Relaxed structures: InAl2Sb3

In InAl2Sb3, one In atom in 6 was replaced by Zn, Ge or Pb. All runs used one cell of 36 atoms, in which the atoms and the lattice relaxed.

InAl2Sb3 (Cc), relaxed in r2SCAN:
{"group": "Cc", "cell": {"a": 7.709, "b": 13.37, "c": 7.699, "beta": 109.39}, "sites": [["Al", "4a", 0.4994, 0.0829, 0.5005], ["Al", "4a", 0.4996, 0.2471, 0], ["In", "4a", 0.4999, 0.4144, 0.5002], ["Sb", "4a", 0.3655, 0.4092, 0.1129], ["Sb", "4a", 0.3688, 0.2417, 0.63], ["Sb", "4a", 0.3889, 0.0824, 0.1315]]}

InAl2Sb3 (Cc), relaxed in PBEsol:
{"group": "Cc", "cell": {"a": 7.678, "b": 13.316, "c": 7.666, "beta": 109.41}, "sites": [["Al", "4a", 0.4992, 0.0828, 0.5006], ["Al", "4a", 0.4998, 0.2472, 0.0001], ["In", "4a", 0.4999, 0.4143, 0.5], ["Sb", "4a", 0.3657, 0.4095, 0.1129], ["Sb", "4a", 0.3691, 0.2419, 0.63], ["Sb", "4a", 0.3885, 0.0825, 0.1314]]}

InAl2Sb3 (Cc), relaxed in r2SCAN+rVV10:
{"group": "Cc", "cell": {"a": 7.68, "b": 13.319, "c": 7.669, "beta": 109.39}, "sites": [["Al", "4a", 0.4993, 0.0829, 0.5005], ["Al", "4a", 0.4996, 0.2471, 0.9999], ["In", "4a", 0.5, 0.4144, 0.5003], ["Sb", "4a", 0.3655, 0.4092, 0.113], ["Sb", "4a", 0.3688, 0.2417, 0.6299], ["Sb", "4a", 0.3888, 0.0824, 0.1315]]}

Zn substituting for In in InAl2Sb3 (Cc), 1 in 6, relaxed in r2SCAN:
36
Lattice="1.2877 -6.6596 7.2377 1.2937 6.6634 7.2401 -10.2051 -0.0033 7.231" pbc="T T T"
Sb 0.057 1.207 2.81
In -1.274 -1.144 3.618
Sb -5.202 1.097 6.273
Sb -1.207 3.441 6.301
Sb -1.222 -1.216 6.422
Al -2.587 -3.371 7.233
Al -6.347 -1.139 7.221
In -2.55 1.136 7.228
Sb -2.489 -3.437 9.918
Sb -6.458 -1.098 9.898
Sb 1.218 -1.097 9.899
Sb -6.309 3.222 9.912
Sb 1.364 3.223 9.91
Sb -2.637 5.558 9.911
Sb -2.505 1.207 10.038
Al -3.851 -5.555 10.834
Al -7.613 -3.325 10.832
Al 0.02 -3.287 10.861
In -3.817 -1.138 10.913
Al -7.619 1.104 10.9
Al 0.025 1.104 10.852
Al -3.816 3.363 10.906
Sb -7.573 -3.225 13.517
Sb -0.071 1.099 13.533
Sb -7.587 1.096 13.568
Sb -3.823 3.321 13.582
Sb -7.587 5.449 13.638
Sb -3.845 -1.087 13.713
Al -8.879 -1.077 14.449
In -8.907 -5.524 14.469
Al -5.06 -3.335 14.465
Al -1.292 -1.101 14.468
Zn -5.077 1.148 14.467
Al -8.882 3.262 14.454
Sb -5.031 1.22 17.101
In -6.314 -1.093 18.063

Zn substituting for In in InAl2Sb3 (Cc), 1 in 6, relaxed in PBEsol:
36
Lattice="1.2817 -6.6322 7.2054 1.2875 6.6359 7.2078 -10.1606 -0.0031 7.1993" pbc="T T T"
Sb 0.056 1.198 2.798
In -1.269 -1.14 3.603
Sb -5.178 1.094 6.245
Sb -1.204 3.424 6.274
Sb -1.219 -1.207 6.394
Al -2.579 -3.356 7.199
Al -6.315 -1.134 7.189
In -2.54 1.132 7.197
Sb -2.481 -3.421 9.874
Sb -6.428 -1.094 9.855
Sb 1.218 -1.094 9.855
Sb -6.284 3.211 9.868
Sb 1.357 3.213 9.866
Sb -2.623 5.535 9.866
Sb -2.498 1.198 9.994
Al -3.836 -5.534 10.785
Al -7.578 -3.314 10.784
Al 0.019 -3.273 10.812
Al 0.026 1.098 10.802
In -3.801 -1.136 10.867
Al -7.585 1.098 10.854
Al -3.8 3.35 10.859
Sb -7.542 -3.214 13.458
Sb -7.543 1.093 13.513
Sb -0.069 1.095 13.474
Sb -3.814 3.297 13.526
Sb -7.555 5.43 13.577
Sb -3.836 -1.07 13.655
In -8.868 -5.501 14.407
Al -5.037 -3.319 14.4
Al -8.839 -1.07 14.383
Al -1.288 -1.097 14.401
Zn -5.057 1.143 14.4
Al -8.845 3.248 14.388
Sb -5.011 1.211 17.014
In -6.284 -1.087 17.985

Zn substituting for In in InAl2Sb3 (Cc), 1 in 6, relaxed in r2SCAN+rVV10:
36
Lattice="1.2846 -6.6357 7.2101 1.2855 6.6365 7.2107 -10.1666 -0.0003 7.2036" pbc="T T T"
Sb 0.057 1.202 2.799
In -1.268 -1.14 3.603
Sb -5.183 1.095 6.248
Sb -1.204 3.428 6.277
Sb -1.218 -1.211 6.396
Al -2.577 -3.358 7.206
Al -6.321 -1.133 7.194
In -2.542 1.131 7.199
Sb -2.48 -3.423 9.88
Sb -6.433 -1.092 9.861
Sb 1.214 -1.095 9.86
Sb -6.288 3.212 9.873
Sb 1.357 3.21 9.87
Sb -2.629 5.537 9.872
Sb -2.498 1.201 9.998
Al -3.835 -5.535 10.791
Al -7.583 -3.312 10.79
Al 0.02 -3.276 10.819
Al 0.024 1.098 10.809
In -3.803 -1.135 10.871
Al -7.59 1.1 10.859
Al -3.804 3.35 10.864
Sb -7.545 -3.212 13.465
Sb -7.556 1.094 13.518
Sb -0.072 1.093 13.481
Sb -3.812 3.306 13.531
Sb -7.562 5.43 13.584
Sb -3.833 -1.078 13.661
In -8.872 -5.502 14.414
Al -5.04 -3.322 14.409
Al -8.844 -1.071 14.393
Al -1.288 -1.1 14.411
Zn -5.06 1.142 14.409
Al -8.852 3.25 14.397
Sb -5.014 1.215 17.031
In -6.29 -1.087 17.993

Ge substituting for In in InAl2Sb3 (Cc), 1 in 6, relaxed in r2SCAN:
36
Lattice="1.3009 -6.6866 7.2412 1.2808 6.6878 7.2459 -10.2549 0.0179 7.2442" pbc="T T T"
Sb 0.059 1.218 2.834
In -1.274 -1.142 3.632
Sb -5.231 1.109 6.269
Sb -1.225 3.459 6.31
Sb -1.233 -1.215 6.438
Al -6.413 -1.097 7.238
In -2.568 1.146 7.232
Al -2.562 -3.387 7.256
Sb -2.49 -3.437 9.94
Sb -6.49 -1.081 9.914
Sb 1.202 -1.101 9.909
Sb -6.344 3.244 9.922
Sb 1.343 3.239 9.924
Sb -2.656 5.581 9.934
Sb -2.514 1.224 10.048
Al -3.827 -5.572 10.83
Al -7.674 -3.295 10.829
Al 0.025 -3.302 10.874
In -3.836 -1.124 10.883
Al -7.659 1.126 10.887
Al 0.019 1.109 10.867
Al -3.844 3.375 10.889
Sb -7.614 -3.226 13.52
Sb -0.08 1.108 13.545
Sb -7.719 1.135 13.573
Sb -3.818 3.432 13.586
Sb -7.654 5.504 13.648
Sb -3.813 -1.172 13.701
In -8.952 -5.521 14.501
Al -5.112 -3.374 14.48
Al -8.937 -1.094 14.476
Al -1.264 -1.103 14.496
Ge -5.104 1.146 14.462
Al -8.957 3.331 14.486
Sb -5.071 1.234 17.187
In -6.385 -1.122 18.072

Ge substituting for In in InAl2Sb3 (Cc), 1 in 6, relaxed in PBEsol:
36
Lattice="1.295 -6.6585 7.2116 1.2719 6.6638 7.2207 -10.2133 0.0226 7.22" pbc="T T T"
Sb 0.057 1.21 2.829
In -1.269 -1.137 3.621
Sb -5.208 1.11 6.247
Sb -1.226 3.447 6.288
Sb -1.233 -1.204 6.414
In 1.298 -5.515 7.234
Al -2.554 -3.373 7.229
Al -6.387 -1.089 7.211
In -2.56 1.145 7.206
Sb -2.484 -3.416 9.903
Sb -6.461 -1.074 9.877
Sb 1.198 -1.095 9.868
Sb -6.321 3.24 9.887
Sb 1.33 3.233 9.886
Sb -2.646 5.561 9.902
Sb -2.506 1.219 10.01
Al -3.811 -5.547 10.789
Al -7.645 -3.279 10.788
Al 0.022 -3.285 10.832
In -3.821 -1.116 10.843
Al -7.624 1.125 10.849
Al 0.02 1.106 10.827
Al -3.832 3.363 10.852
Sb -7.587 -3.211 13.468
Sb -7.682 1.138 13.527
Sb -0.079 1.109 13.496
Sb -3.812 3.417 13.54
Sb -3.806 -1.15 13.649
Sb -7.63 5.496 13.598
Al -5.095 -3.353 14.425
Al -8.9 -1.084 14.42
Al -1.262 -1.091 14.443
Ge -5.088 1.148 14.412
Al -8.925 3.327 14.433
Sb -5.056 1.233 17.122
In -6.362 -1.112 18.006

Ge substituting for In in InAl2Sb3 (Cc), 1 in 6, relaxed in r2SCAN+rVV10:
36
Lattice="1.2926 -6.6615 7.2116 1.2799 6.6612 7.2136 -10.217 0.0109 7.213" pbc="T T T"
Sb 0.06 1.211 2.823
In -1.269 -1.138 3.615
Sb -5.211 1.102 6.241
Sb -1.219 3.444 6.285
Sb -1.23 -1.212 6.409
Al -2.553 -3.375 7.227
Al -6.389 -1.096 7.207
In -2.559 1.14 7.2
Sb -2.483 -3.424 9.901
Sb -6.466 -1.083 9.871
Sb 1.197 -1.1 9.867
Sb -6.319 3.225 9.881
Sb 1.34 3.225 9.88
Sb -2.642 5.555 9.892
Sb -2.504 1.215 10.005
Al -3.816 -5.554 10.783
Al -7.647 -3.29 10.78
Al 0.022 -3.291 10.83
In -3.824 -1.122 10.838
Al -7.629 1.114 10.842
Al 0.021 1.103 10.82
Al -3.828 3.358 10.843
Sb -7.588 -3.223 13.461
Sb -7.689 1.118 13.518
Sb -0.078 1.101 13.488
Sb -3.798 3.415 13.529
Sb -3.803 -1.17 13.646
Sb -7.622 5.476 13.586
In -8.921 -5.508 14.439
Al -5.097 -3.365 14.42
Al -8.905 -1.098 14.413
Al -1.261 -1.099 14.435
Ge -5.085 1.14 14.395
Al -8.921 3.31 14.422
Sb -5.051 1.22 17.108
In -6.362 -1.124 17.991

Pb substituting for In in InAl2Sb3 (Cc), 1 in 6, relaxed in r2SCAN:
36
Lattice="1.31 -6.7181 7.2804 1.2938 6.7179 7.283 -10.2969 0.0139 7.2742" pbc="T T T"
Sb 0.036 1.223 2.807
In -1.28 -1.147 3.645
Sb -5.224 1.107 6.33
Sb -1.218 3.466 6.333
Sb -1.235 -1.217 6.465
In 1.3 -5.565 7.27
Al -2.543 -3.394 7.272
Al -6.435 -1.083 7.28
Al 1.295 -1.122 7.287
In -2.559 1.152 7.291
Al 1.284 3.333 7.296
Sb -2.651 5.626 9.95
Sb -2.49 -3.47 9.962
Sb -6.516 -1.093 9.967
Sb 1.215 -1.102 9.972
Sb -6.368 3.26 9.976
Sb 1.362 3.251 9.986
Sb -2.516 1.23 10.11
Al -3.814 -5.598 10.928
Al -7.712 -3.296 10.933
Al 0.029 -3.319 10.921
In -3.836 -1.152 10.893
Al -7.723 1.129 10.894
Al 0.026 1.116 10.919
Al -3.839 3.419 10.902
Sb -7.645 -3.226 13.62
Sb -7.933 1.131 13.563
Sb -0.076 1.112 13.592
Sb -3.733 3.599 13.578
Sb -3.728 -1.345 13.697
Sb -7.68 5.511 13.746
Al -1.225 -1.119 14.548
Pb -5.119 1.142 14.522
Al -5.127 -3.426 14.562
Sb -5.079 1.235 17.479
In -6.416 -1.152 18.21

Pb substituting for In in InAl2Sb3 (Cc), 1 in 6, relaxed in PBEsol:
36
Lattice="1.3037 -6.6901 7.2488 1.2835 6.693 7.255 -10.2551 0.0188 7.2488" pbc="T T T"
Sb 0.034 1.214 2.801
In -1.276 -1.142 3.635
Sb -5.2 1.108 6.305
Sb -1.22 3.451 6.309
Sb -1.234 -1.205 6.44
In 1.293 -5.54 7.244
Al -2.533 -3.38 7.243
Al -6.412 -1.072 7.252
Al 1.291 -1.117 7.255
In -2.551 1.15 7.266
Al 1.274 3.325 7.268
Sb -2.483 -3.451 9.922
Sb -6.488 -1.086 9.929
Sb 1.209 -1.099 9.93
Sb 1.347 3.244 9.948
Sb -6.346 3.255 9.938
Sb -2.642 5.606 9.913
Sb -2.51 1.223 10.071
Al -3.799 -5.574 10.882
Al -7.685 -3.278 10.888
Al 0.025 -3.305 10.877
In -3.822 -1.146 10.85
Al -7.688 1.127 10.854
Al 0.025 1.111 10.874
Al -3.828 3.406 10.858
Sb -7.894 1.135 13.515
Sb -0.076 1.113 13.537
Sb -3.727 3.587 13.526
Sb -7.619 -3.211 13.565
Sb -3.721 -1.325 13.643
Sb -7.659 5.503 13.692
Al -5.113 -3.408 14.503
Al -1.221 -1.108 14.489
Pb -5.1 1.145 14.467
Sb -5.068 1.233 17.406
In -6.395 -1.144 18.138

Pb substituting for In in InAl2Sb3 (Cc), 1 in 6, relaxed in r2SCAN+rVV10:
36
Lattice="1.3018 -6.6915 7.2503 1.2924 6.6905 7.251 -10.2578 0.0077 7.243" pbc="T T T"
Sb 0.036 1.216 2.795
In -1.276 -1.142 3.629
Sb -5.203 1.101 6.303
Sb -1.212 3.45 6.309
Sb -1.231 -1.213 6.437
In 1.292 -5.544 7.238
Al -2.532 -3.382 7.243
Al -6.411 -1.081 7.25
Al 1.29 -1.12 7.258
In -2.549 1.146 7.26
Al 1.282 3.319 7.265
Sb -2.482 -3.458 9.922
Sb -6.492 -1.095 9.925
Sb 1.21 -1.101 9.931
Sb -6.342 3.241 9.936
Sb 1.359 3.237 9.944
Sb -2.637 5.601 9.907
Sb -2.507 1.222 10.067
In -3.823 -1.149 10.847
Al -7.693 1.117 10.848
Al -3.802 -5.579 10.881
Al -7.685 -3.289 10.885
Al 0.027 -3.307 10.877
Al 0.027 1.111 10.871
Al -3.823 3.403 10.855
Sb -7.903 1.114 13.506
Sb -0.073 1.105 13.534
Sb -3.71 3.584 13.52
Sb -7.618 -3.222 13.562
Sb -3.717 -1.342 13.64
Sb -7.647 5.481 13.684
Al -5.112 -3.415 14.502
Al -1.222 -1.115 14.486
Pb -5.099 1.139 14.454
Sb -5.059 1.222 17.399
In -6.392 -1.153 18.129
